Relaxed structures: CeNi4B

One point defect at a time was put into CeNi4B: B vacancy; Ni vacancy (6-fold site); Ni vacancy (12-fold site). The perfect cell has 36 atoms. Its lattice was held, and the atoms relaxed.

CeNi4B (P6/mmm), relaxed in r2SCAN:
{"group": "P6/mmm", "cell": {"a": 4.957, "c": 6.964}, "sites": [["B", "2d", "1/3", "2/3", 0.5], ["Ce", "1a", 0, 0, 0], ["Ce", "1b", 0, 0, 0.5], ["Ni", "2c", "1/3", "2/3", 0], ["Ni", "6i", 0, 0.5, 0.2914]]}

CeNi4B (P6/mmm), relaxed in PBEsol:
{"group": "P6/mmm", "cell": {"a": 4.921, "c": 6.95}, "sites": [["B", "2d", "1/3", "2/3", 0.5], ["Ce", "1a", 0, 0, 0], ["Ce", "1b", 0, 0, 0.5], ["Ni", "2c", "1/3", "2/3", 0], ["Ni", "6i", 0, 0.5, 0.2902]]}

A neutral B vacancy in CeNi4B (P6/mmm), 36-atom cell, relaxed in r2SCAN:
{"group": "R32", "cell": {"a": 8.586, "c": 20.891}, "sites": [["B", "6c", 0, 0, 0.3335], ["B", "9d", 0, 0.3266, 0], ["Ce", "9d", 0, 0.6747, 0], ["Ce", "9e", 0, 0.6677, 0.5], ["Ni", "3b", 0, 0, 0.5], ["Ni", "6c", 0, 0, 0.1676], ["Ni", "9e", 0, 0.3326, 0.5], ["Ni", "18f", 0, 0.1672, 0.5978], ["Ni", "18f", 0.0001, 0.1645, 0.9289], ["Ni", "18f", 0.0003, 0.1673, 0.2649]]}

A neutral B vacancy in CeNi4B (P6/mmm), 36-atom cell, relaxed in PBEsol:
{"group": "R32", "cell": {"a": 8.523, "c": 20.851}, "sites": [["B", "6c", 0, 0, 0.1665], ["B", "9e", 0, 0.3284, 0.5], ["Ce", "9d", 0, 0.6672, 0], ["Ce", "9e", 0, 0.674, 0.5], ["Ni", "3a", 0, 0, 0], ["Ni", "6c", 0, 0, 0.3329], ["Ni", "9d", 0, 0.3332, 0], ["Ni", "18f", 0.0001, 0.1646, 0.4294], ["Ni", "18f", 0.0003, 0.1672, 0.9027], ["Ni", "18f", 0.0006, 0.1672, 0.7643]]}

A neutral Ni vacancy (6-fold site) in CeNi4B (P6/mmm), 36-atom cell, relaxed in r2SCAN:
{"group": "R32", "cell": {"a": 8.586, "c": 20.891}, "sites": [["B", "3a", 0, 0, 0], ["B", "6c", 0, 0, 0.335], ["B", "9d", 0, 0.3334, 0], ["Ce", "9d", 0, 0.667, 0], ["Ce", "9e", 0, 0.6836, 0.5], ["Ni", "6c", 0, 0, 0.1668], ["Ni", "9e", 0, 0.3429, 0.5], ["Ni", "18f", 0.0001, 0.1686, 0.5968], ["Ni", "18f", 0.0008, 0.1666, 0.7361], ["Ni", "18f", 0.0008, 0.1669, 0.9304]]}

A neutral Ni vacancy (6-fold site) in CeNi4B (P6/mmm), 36-atom cell, relaxed in PBEsol:
{"group": "R32", "cell": {"a": 8.523, "c": 20.851}, "sites": [["B", "3a", 0, 0, 0], ["B", "6c", 0, 0, 0.3351], ["B", "9d", 0, 0.3339, 0], ["Ce", "9d", 0, 0.6669, 0], ["Ce", "9e", 0, 0.683, 0.5], ["Ni", "6c", 0, 0, 0.1668], ["Ni", "9e", 0, 0.344, 0.5], ["Ni", "18f", 0, 0.1683, 0.404], ["Ni", "18f", 0.0008, 0.1665, 0.7363], ["Ni", "18f", 0.0009, 0.167, 0.9301]]}
